Relaxed structures: Sn2GeSi5

In Sn2GeSi5, one Ge atom in 4 was replaced by Al or In. All runs used one cell of 32 atoms, in which the atoms and the lattice relaxed.

Al substituting for Ge in Sn2GeSi5 (Pm), 1 in 4, relaxed in PBE (GPAW):
32
Lattice="5.8174 0 -8.1948 5.8222 -8.1807 0.0033 -5.8222 -8.1807 -0.0033" pbc="T T T"
Si 1.542 -10.224 -8.137
Si 7.363 -10.225 -8.143
Si 1.542 -6.138 -8.137
Si 7.363 -6.136 -8.143
Sn 4.443 -12.258 -6.188
Si 0.216 -10.246 -6.166
Si 6.041 -10.21 -6.178
Sn -1.358 -8.181 -6.162
Si 6.041 -6.151 -6.178
Si 0.216 -6.116 -6.166
Sn 4.443 -4.103 -6.188
Sn 4.434 -8.181 -6.148
Si 1.471 -10.255 -4.167
Si 7.286 -10.21 -4.16
Si 7.286 -6.151 -4.16
Si 1.471 -6.107 -4.167
Ge 2.829 -12.291 -4.051
Ge 2.829 -4.071 -4.051
Al 2.818 -8.181 -4.025
Ge 8.666 -8.181 -4.039
Si 4.157 -12.266 -2.015
Sn -0.066 -10.238 -2.043
Sn 5.752 -10.215 -2.018
Si -1.652 -8.181 -2.019
Si 4.161 -8.181 -1.989
Sn -0.066 -6.124 -2.043
Sn 5.752 -6.146 -2.018
Si 4.157 -4.095 -2.015
Si 2.84 -12.273 -0.058
Si -2.954 -8.181 -0.052
Si 2.84 -4.088 -0.058
Si 2.864 -8.181 -0.028

In substituting for Ge in Sn2GeSi5 (Pm), 1 in 4, relaxed in PBE (GPAW):
32
Lattice="5.8326 0 -8.2189 5.8396 -8.2144 0.0049 -5.8396 -8.2144 -0.0049" pbc="T T T"
Si 1.553 -10.273 -8.158
Si 7.389 -10.273 -8.168
Si 1.553 -6.156 -8.158
Si 7.389 -6.156 -8.168
Sn 4.501 -8.214 -6.252
Sn 4.446 -12.304 -6.214
Si 0.201 -10.299 -6.198
Si 6.068 -10.267 -6.2
Sn -1.358 -8.214 -6.166
Si 6.068 -6.161 -6.2
Si 0.201 -6.13 -6.198
Sn 4.446 -4.125 -6.214
Si 1.418 -10.383 -4.182
Si 7.307 -10.237 -4.17
Si 7.307 -6.192 -4.17
Si 1.418 -6.046 -4.182
Ge 2.837 -12.368 -4.065
Ge 8.691 -8.214 -4.05
Ge 2.837 -4.06 -4.065
In 2.827 -8.214 -4.041
Si 4.161 -12.311 -2.018
Sn -0.082 -10.29 -2.037
Sn 5.782 -10.272 -2.013
Si -1.657 -8.214 -2.038
Sn 5.782 -6.157 -2.013
Sn -0.082 -6.139 -2.037
Si 4.161 -4.118 -2.018
Si 4.233 -8.214 -1.906
Si 2.848 -12.323 -0.06
Si -2.966 -8.214 -0.075
Si 2.848 -4.106 -0.06
Si 2.872 -8.214 0.003
